Relaxed structures: SnSi4C5

In SnSi4C5, one Sn atom in 4 was replaced by Ga, In or Bi. All runs used one cell of 40 atoms, in which the atoms and the lattice relaxed.

Ga substituting for Sn in SnSi4C5 (P3m1), 1 in 4, relaxed in PBE (GPAW):
{"group": "P3m1", "cell": {"a": 6.348, "c": 13.151}, "sites": [["C", "1a", 0, 0, 0.5629], ["C", "1a", 0, 0, 0.9498], ["C", "1b", "1/3", "2/3", 0.3288], ["C", "1c", "2/3", "1/3", 0.1429], ["C", "1c", "2/3", "1/3", 0.7577], ["C", "3d", 0.0003, 0.5001, 0.5676], ["C", "3d", 0.1665, 0.333, 0.7573], ["C", "3d", 0.1666, 0.3332, 0.1413], ["C", "3d", 0.3211, 0.1606, 0.3312], ["C", "3d", 0.5001, 0.0001, 0.95], ["Ga", "1a", 0, 0, 0.4024], ["Si", "1a", 0, 0, 0.8047], ["Si", "1b", "1/3", "2/3", 0.1872], ["Si", "1c", "2/3", "1/3", 0.6129], ["Si", "1c", "2/3", "1/3", 0.9975], ["Si", "3d", 0.0002, 0.5001, 0.8046], ["Si", "3d", 0.1648, 0.3296, 0.6117], ["Si", "3d", 0.1666, 0.3332, 0.9966], ["Si", "3d", 0.3316, 0.1658, 0.1896], ["Sn", "3d", 0.5008, 0.0015, 0.4014]]}

In substituting for Sn in SnSi4C5 (P3m1), 1 in 4, relaxed in PBE (GPAW):
{"group": "P3m1", "cell": {"a": 6.372, "c": 13.233}, "sites": [["C", "1a", 0, 0, 0.5727], ["C", "1a", 0, 0, 0.9498], ["C", "1b", "1/3", "2/3", 0.3285], ["C", "1c", "2/3", "1/3", 0.1395], ["C", "1c", "2/3", "1/3", 0.758], ["C", "3d", 0.0001, 0.5001, 0.5679], ["C", "3d", 0.1668, 0.3336, 0.1405], ["C", "3d", 0.1673, 0.3345, 0.7587], ["C", "3d", 0.3345, 0.1673, 0.3272], ["C", "3d", 0.5, 0.0001, 0.9498], ["In", "1a", 0, 0, 0.4068], ["Si", "1a", 0, 0, 0.805], ["Si", "1b", "1/3", "2/3", 0.1871], ["Si", "1c", "2/3", "1/3", 0.6134], ["Si", "1c", "2/3", "1/3", 0.9961], ["Si", "3d", 0.0004, 0.5002, 0.8055], ["Si", "3d", 0.1659, 0.3318, 0.6142], ["Si", "3d", 0.1667, 0.3335, 0.9963], ["Si", "3d", 0.3338, 0.1669, 0.1871], ["Sn", "3d", 0.5003, 0.0005, 0.4005]]}

Bi substituting for Sn in SnSi4C5 (P3m1), 1 in 4, spin-polarized, relaxed in PBE (GPAW):
{"group": "P3m1", "cell": {"a": 6.397, "c": 13.318}, "sites": [["Bi", "1a", 0, 0, 0.3988], ["C", "1a", 0, 0, 0.589], ["C", "1a", 0, 0, 0.9495], ["C", "1b", "1/3", "2/3", 0.3288], ["C", "1c", "2/3", "1/3", 0.137], ["C", "1c", "2/3", "1/3", 0.7587], ["C", "3d", 0.167, 0.3339, 0.1397], ["C", "3d", 0.1686, 0.3373, 0.7608], ["C", "3d", 0.3436, 0.1718, 0.3229], ["C", "3d", 0.5001, 0.0002, 0.5683], ["C", "3d", 0.5001, 0.0003, 0.9501], ["Si", "1a", 0, 0, 0.8045], ["Si", "1b", "1/3", "2/3", 0.1873], ["Si", "1c", "2/3", "1/3", 0.6142], ["Si", "1c", "2/3", "1/3", 0.9952], ["Si", "3d", 0.0009, 0.5004, 0.8069], ["Si", "3d", 0.1667, 0.3334, 0.9961], ["Si", "3d", 0.1672, 0.3344, 0.6173], ["Si", "3d", 0.3355, 0.1677, 0.1839], ["Sn", "3d", 0.5001, 0.0002, 0.3996]]}
